Magnetic moments of Tb2PtNi6Sn4 (R-3m)

The starting structure is that of Tb2PtAl6Si4 (R-3m), with Al replaced by Ni, and Si replaced by Sn.

VASP relaxed the atoms and the lattice in PBE, with PBE PAW potentials (Ni_pv, Sn_d, Tb_3, Pt), a 520 eV cutoff, Gaussian smearing of 0.1 eV and 7×7×7 k-points along the computed cell's own vectors. The spins are collinear and spin–orbit coupling is left out, so no moment has an orbital part. An atom's moment is the part within a sphere round it, so the atoms' moments needn't add up to the cell's.

Computing times, on virtual CPUs of a shared Intel Xeon server
Method | k-points | Work | Runs | Total CPU time
PBE (VASP) | 7×7×7 | 1 cell of 13 atoms, relaxed | 7 | 18 h
A total includes any relaxation, mostly from another method's geometry, and further runs for band edges, spin states, other properties or references, whose cells and meshes can differ.

A machine-learned potential finds that the relaxed structure, once disturbed, distorts and gains about 42 meV per atom or more. The atoms moved far, or the cell changed much in shape, as it relaxed. So its bonds may not be those of the starting structure. The 4f electrons of Tb are frozen in the core, as in Tb³⁺, so no computed moment includes theirs. By Hund's rules the free ion has 9 μB, from spin and orbit together, and a crystal's field can lower that. The PBE formation energy is against the pure elements, each relaxed by the same method, and has no fitted corrections. In a test on known compounds, such values lay typically 0.05 eV per atom from measured enthalpies, and over 0.18 in one case of ten. It doesn't show whether the crystal is stable against other compounds.

The crystal is trigonal (R-3m). Its 13-atom cell in extended XYZ format, in Å:
13
Lattice="2.1694 3.7575 0 -2.1694 3.7575 0 0 -2.505 14.29" pbc="T T T"
Ni 0 5.01 11.763
Ni 0 0 2.527
Ni 0 0 8.722
Ni 0 5.01 5.568
Ni 0 2.505 1.021
Ni 0 2.505 13.269
Sn 0 5.01 1.785
Sn 0 0 6.078
Sn 0 0 12.505
Sn 0 5.01 8.212
Tb 0 2.505 10.268
Tb 0 2.505 4.022
Pt 0 0 0

Spin moments in μB, without the 4f electrons of Tb, in the same order of atoms:
PBE: 0.00 0.00 0.00 0.00 0.00 0.00 0.00 0.00 0.00 0.00 0.00 0.00 0.00

Net spin moment of the 13-atom cell, without the 4f electrons of Tb: PBE gives 0.00 μB
Formation energy: PBE gives −0.311 eV/atom
Volume: PBE gives 17.92 Å³ per atom

In PBE the state given has no atom with a moment of 0.1 μB or more, and no gap or one of under 0.1 eV. Its spins started with sizes of 1.5 μB on Ni. The crystal was first relaxed from a start with parallel spins, and two other patterns of signs were then tried at that geometry. Both ended with much the same moments as the first. An order that wasn't tried may lie lower. The relaxation kept the symmetry of the atoms and their starting spins. Any distortions of under 0.02 Å were then averaged out.